Relaxed structures: B4N3P

Sheets with different numbers of (0001) layers were taken from layered B4N3P, stacked as in the bulk. Indices refer to the conventional cell of the ordered crystal (R-3m). Each sheet stands free in vacuum, and its atoms and in-plane lattice relaxed.

B4N3P (R-3m), relaxed in LDA (CP2K):
{"group": "R-3m", "cell": {"a": 5.127, "c": 22.842}, "sites": [["B", "6c", 0, 0, 0.0985], ["B", "18h", 0.0231, 0.5116, 0.0912], ["N", "18h", 0.0007, 0.5004, 0.7671], ["P", "6c", 0, 0, 0.2839]]}

A sheet of B4N3P (R-3m), 1 layer, relaxed in LDA (CP2K):
8
Lattice="5.1161 0 0 -2.5581 4.4307 0 0 0 14.1903" pbc="T T F"
P 2.558 1.477 6.503
B -1.194 2.265 7.471
B 1.194 2.265 7.471
B 0 4.332 7.471
B 0 0 7.646
N 0 1.475 7.688
N -1.281 3.693 7.688
N 1.281 3.693 7.688

A sheet of B4N3P (R-3m), 2 layers, relaxed in LDA (CP2K):
16
Lattice="5.1219 0 0 -2.5609 4.4357 0 0 0 18.4104" pbc="T T F"
P 2.561 1.479 6.516
B -1.195 2.267 7.479
B 1.195 2.267 7.479
B 0 4.337 7.479
B 0 0 7.644
N 0 1.475 7.689
N -1.283 3.698 7.689
N 1.283 3.698 7.689
N 2.561 0.003 10.722
N 1.283 2.216 10.722
N 3.839 2.216 10.722
B 2.561 1.479 10.767
B 0 1.577 10.932
B -1.195 3.647 10.932
B 1.195 3.647 10.932
P 0 0 11.894

A sheet of B4N3P (R-3m), 3 layers, relaxed in LDA (CP2K):
24
Lattice="5.1238 0 0 -2.5619 4.4373 0 0 0 21.7892" pbc="T T F"
P 2.562 1.479 6.51
B -1.195 2.268 7.471
B 1.195 2.268 7.471
B 0 4.338 7.471
B 0 0 7.636
N 0 1.476 7.681
N -1.284 3.699 7.681
N 1.284 3.699 7.681
N 2.562 0.003 10.709
N 1.284 2.217 10.709
N 3.84 2.217 10.709
B 2.562 1.479 10.753
B 0 1.581 10.921
B -1.193 3.647 10.921
B 1.193 3.647 10.921
P 0 0 11.877
P 0 2.958 14.131
B 0 1.377 15.088
B -1.37 3.749 15.088
B 1.37 3.749 15.088
N 1.283 0.741 15.306
N 3.841 0.741 15.306
B 2.562 1.479 15.265
N 2.562 2.956 15.306

A sheet of B4N3P (R-3m), 5 layers, relaxed in PBE+D3(BJ) (GPAW):
40
Lattice="5.1511 0 0 -2.5755 4.461 0 0 0 29.3881" pbc="T T F"
P 2.576 1.487 6.305
B -1.201 2.281 7.296
B 1.201 2.281 7.296
B 0 4.361 7.296
B 0 0 7.472
N 0 1.484 7.519
N -1.291 3.719 7.519
N 1.291 3.719 7.519
N 2.576 0.004 10.625
N 1.291 2.229 10.625
N 3.86 2.229 10.625
B 2.576 1.487 10.672
B 0 1.59 10.848
B -1.199 3.666 10.848
B 1.199 3.666 10.848
P 0 0 11.828
P 0 2.974 14.097
B 0 1.384 15.076
B -1.377 3.769 15.076
B 1.377 3.769 15.076
N 1.291 0.745 15.299
N 3.86 0.745 15.299
B 2.576 1.487 15.252
N 2.576 2.97 15.299
N 0 1.491 18.394
B 0 2.974 18.441
N -1.285 3.716 18.394
N 1.285 3.716 18.394
B 1.199 0.692 18.617
B 3.952 0.692 18.617
B 2.576 3.077 18.617
P 2.576 1.487 19.596
P 0 0 21.862
B 1.377 0.795 22.847
B 3.774 0.795 22.847
B 2.576 2.871 22.847
B 0 2.974 23.033
N -1.285 2.232 23.078
N 1.285 2.232 23.078
N 0 4.458 23.078

A sheet of B4N3P (R-3m), 5 layers, relaxed in LDA (CP2K):
40
Lattice="5.1236 0 0 -2.5618 4.4372 0 0 0 29.3881" pbc="T T F"
P 2.562 1.479 6.408
B -1.194 2.269 7.369
B 1.194 2.269 7.369
B 0 4.337 7.369
B 0 0 7.534
N 0 1.476 7.579
N -1.284 3.699 7.579
N 1.284 3.699 7.579
N 2.562 0.003 10.624
N 1.284 2.217 10.624
N 3.84 2.217 10.624
B 2.562 1.479 10.669
B 0 1.581 10.838
B -1.193 3.647 10.838
B 1.193 3.647 10.838
P 0 0 11.796
P 0 2.958 14.119
B 0 1.377 15.077
B -1.369 3.749 15.077
B 1.369 3.749 15.077
B 2.562 1.479 15.247
N 1.284 0.741 15.292
N 3.84 0.741 15.292
N 2.562 2.955 15.292
N 0 1.482 18.375
B 0 2.958 18.419
N -1.278 3.696 18.375
N 1.278 3.696 18.375
B 1.192 0.688 18.59
B 3.931 0.688 18.59
B 2.562 3.06 18.59
P 2.562 1.479 19.548
P 0 0 21.856
B 1.37 0.791 22.813
B 3.754 0.791 22.813
B 2.562 2.855 22.813
N -1.279 2.22 23.033
N 1.279 2.22 23.033
B 0 2.958 22.991
N 0 4.435 23.033
